Crystal record: Pd9In2Sn (P-3m1)

Pd9In2Sn was modelled from Ag9In2Sn (P-3m1; itself made from Ag3In by substitution) by replacing Ag by Pd.

VASP relaxed the cell in r2SCAN, with PBE PAW potentials (Pd, In_d, Sn_d), a 500 eV cutoff, Gaussian smearing of 0.1 eV. That geometry also served for all-electron LDA (VWN) (FLEUR). A copy was also relaxed with PBEsol (GPAW) and the machine-learned potential PET-OMat-S.

Computing times, on virtual CPUs of a shared server
Method | k-points | One run
r2SCAN (VASP) | 6×6×4 | not given
PBEsol (GPAW) | 6×6×4 | 2.8 min on 6 CPUs
SCAN (VASP) | 6×6×4 | not given
PET-OMat-S | n/a | under 1 s on 1 CPU
One run is the wall time to compute the 12-atom cell from scratch, at fixed geometry with those k-points, plus any analysis of its bands, orbitals and charges, which differs between methods.

The density of states is a broadened average over interpolated bands, and can be 20% or more from the value at the Fermi level itself. The orbitals' densities at the program's own Fermi level add up to more than the r2SCAN density of states. Two such values in three are over 10% too low, and some by half.

The crystal is trigonal (P-3m1). Its primitive cell in extended XYZ format, in Å:
12
Lattice="5.6639 0 0 -2.832 4.9051 0 0 0 6.9392" pbc="T T T"
Pd 1.416 2.453 3.47
Pd 2.832 3.274 1.166
Pd 1.413 0.816 1.166
Pd 4.251 0.816 1.166
Pd 0 1.631 5.773
Pd 1.419 4.089 5.773
Pd -1.419 4.089 5.773
Pd 2.832 0 3.47
Pd -1.416 2.453 3.47
In 0 3.27 1.135
In 2.832 1.635 5.804
Sn 0 0 3.47

At 0 K, PET-OMat-S finds no imaginary vibration at the zone centre.

Property | Method and value
Formation energy (eV/atom) | r2SCAN gives −0.479, PBEsol gives −0.478, PET-OMat-S gives −0.473
Volume per atom (Å³) | r2SCAN gives 16.07, PBEsol gives 15.67, PET-OMat-S gives 16.46
Bulk modulus (GPa) | PET-OMat-S gives 141
Density of states within 0.4 eV of E_F (states/eV per atom) | r2SCAN gives 0.54, PBEsol gives 0.59, LDA (VWN) gives 0.60

It has no band gap in r2SCAN, and the states at the Fermi level are mainly Pd d.